Crystal record: YLuH4 (P4/nmm)

This crystal was derived from LuH2 (Fm-3m) by making a 2 + 2 superlattice of Lu and Y (001) planes.

Method
The DFT code relaxed the cell in r2SCAN, with the DFT code's soft PAW datasets, plane waves to 500 eV, Gaussian smearing of 0.1 eV. A copy was also relaxed with PBEsol and the machine-learned potential MACE-MPA-0.

Computing times, on virtual CPUs of a shared AMD EPYC server
Method | k-points | One run
r2SCAN | 9×9×3 | 31 s on 1 CPU
PBEsol | 9×9×3 | 16 s on 1 CPU
r2SCAN+D3(BJ)-ATM | 9×9×3 | 14 s on 1 CPU
MACE-MPA-0 | n/a | 1.2 s on 1 CPU
One run is the wall time to compute the 12-atom cell from scratch, at fixed geometry with those k-points, plus any analysis of its bands, orbitals and charges, which differs between methods.

The resistivity is only the part that phonons cause in a perfect, ordered crystal, by the Boltzmann equation with harmonic phonons and no thermal expansion. In tests, half of 74 compounds measured 1.1 to 2 times r2SCAN's value, or 1.2 to 2.1 times PBEsol's, in part from their defects. A quarter measured more, carbides often several times as much, and a few about a third less than was computed. The mean over directions is the inverse of the mean conductivity, and is near a polycrystal's value.

Structure
The crystal is tetragonal (P4/nmm). Its primitive cell in fractional coordinates:
a, b, c = 3.598, 3.598, 10.232 Å; α, β, γ = 90°, 90°, 90°
H 0.5 0 0.125
H 0.5 0 0.625
H 0 0.5 0.3847
H 0 0.5 0.8653
H 0 0.5 0.125
H 0 0.5 0.625
H 0.5 0 0.3847
H 0.5 0 0.8653
Y 0 0 0.9958
Y 0.5 0.5 0.2542
Lu 0 0 0.5042
Lu 0.5 0.5 0.7458

Stability
At 0 K, r2SCAN finds no imaginary vibration in a supercell of 384 atoms.

Properties
Property | Method and value
Formation energy (eV/atom) | r2SCAN gives −0.785, PBEsol gives −0.765, MACE-MPA-0 gives −0.762
Volume per atom (Å³) | r2SCAN gives 11.04, PBEsol gives 10.77, MACE-MPA-0 gives 11.16
Resistivity from phonons at 300 K (mean over directions), in μΩ cm | r2SCAN gives 15.4, PBEsol gives 12.4
Bulk modulus (GPa) | PBEsol gives 93, MACE-MPA-0 gives 96

It has no band gap in r2SCAN, and the states at the Fermi level are mainly Y d and Lu d.